Computed properties of PbSn3O8 (Cmmm)

This crystal was built from PbSi3O8 (Cmmm; itself made from SiO2 by substitution) by replacing Si by Sn.

Structure relaxed by PBE in our DFT code. Also run on that structure: LAK (VASP). Relaxed separately: the machine-learned potential MACE-MPA-0.

Computing times, on virtual CPUs of a shared Intel Xeon (Granite Rapids) server
Method | k-points | One run
PBE (our DFT code) | 6×6×5 | 72 s on 1 CPU
LAK (VASP) | 6×6×5 | not given
MACE-MPA-0 | n/a | under 1 s on 1 CPU
One run is the wall time to compute the 12-atom cell from scratch, at fixed geometry with those k-points, plus any analysis of its bands, orbitals and charges, which differs between methods.

Spin-orbit coupling is left out of the properties listed below, though the crystal holds Pb.

Band gap (eV): PBE gives 0.00, LAK gives 0.72
Formation energy (eV/atom): PBE gives −1.399, MACE-MPA-0 gives −1.603
Volume per atom (Å³): PBE gives 13.09, MACE-MPA-0 gives 13.10
Bulk modulus (GPa): PBE gives 154, MACE-MPA-0 gives 159
Harmonic-mean electron mass (m_e): LAK gives 0.171
Harmonic-mean hole mass (m_e): LAK gives 1.58
Shear modulus (GPa): PBE gives 72, MACE-MPA-0 gives 76
Highest TO phonon at Γ (cm⁻¹): PBE gives 678, MACE-MPA-0 gives 671

It has no band gap in PBE.

At 0 K, PBE finds no imaginary vibration at the zone centre.

data_PbSn3O8
_symmetry_space_group_name_H-M 'Cmmm'
_symmetry_Int_Tables_number 65
_cell_length_a 6.899
_cell_length_b 6.924
_cell_length_c 6.579
_cell_angle_alpha 90
_cell_angle_beta 90
_cell_angle_gamma 90
loop_
_atom_site_label
_atom_site_fract_x
_atom_site_fract_y
_atom_site_fract_z
O1 0 0.3063 0
O2 0.1972 0 0.2394
O3 0 0.3156 0.5
Sn1 0 0.5 0.2461
Sn2 0 0 0
Pb1 0 0 0.5

Sn has 6 O at 2.08 to 2.12 Å; Pb has 6 O at 2.19 Å.